Computed properties of Mg3ZnCdO5 (P2/m)

Mg3ZnCdO5 was derived from Mg3Zn2O5 (R-3m; itself made from MgO by substitution) by replacing 50% of the Zn by Cd in an ordered pattern.

We optimised the atoms and lattice with plane-wave PBE in GPAW, keeping the symmetry. We then ran the hybrid HSE06 (VASP) on the result. For comparison we relaxed it with the machine-learned potential SevenNet-0.

Computing times, on virtual CPUs of a shared server
Method | k-points | One run
PBE (GPAW) | 6×4×2 | 4.8 min on 8 CPUs
r2SCAN (Quantum ESPRESSO) | 6×4×2 | not given
HSE06 (VASP) | 4×2×1 | not given
SevenNet-0 | n/a | under 1 s on 1 CPU
One run is the wall time to compute the 20-atom cell from scratch, at fixed geometry with those k-points, plus any analysis of its bands, orbitals and charges, which differs between methods.

The crystal is monoclinic (P2/m). Its primitive cell in fractional coordinates:
a, b, c = 3.09, 5.369, 12.834 Å; α, β, γ = 98.1°, 90°, 90°
O 0 0.8844 0.6853
O 0.5 0.4101 0.6919
O 0.5 0 0.5
O 0 0.5 0.5
O 0 0.1156 0.3147
O 0.5 0.5899 0.3081
O 0 0.6879 0.0906
O 0.5 0.2095 0.0952
O 0 0.3121 0.9094
O 0.5 0.7905 0.9048
Mg 0 0.2004 0.5956
Mg 0.5 0.6972 0.5962
Mg 0 0.7996 0.4044
Mg 0.5 0.3028 0.4038
Mg 0 0 0
Mg 0.5 0.5 0
Cd 0.5 0.0984 0.7974
Cd 0.5 0.9016 0.2026
Zn 0 0.5988 0.7982
Zn 0 0.4012 0.2018

Property | Method and value
Band gap (eV) | PBE gives 2.05, HSE06 gives 3.62
Formation energy (eV/atom) | PBE gives −2.019, SevenNet-0 gives −2.072
Volume per atom (Å³) | PBE gives 10.54, SevenNet-0 gives 10.61
Bulk modulus (GPa) | SevenNet-0 gives 152

In PBE the gap is nearly direct in this ordered cell; the valence edge is mainly O p.

At 0 K, SevenNet-0 finds no imaginary vibration in a supercell of 80 atoms. Its PBE energy of mixing from Mg3Zn2O5 and Mg3Cd2O5 in the R-3m structure is +23 meV/atom.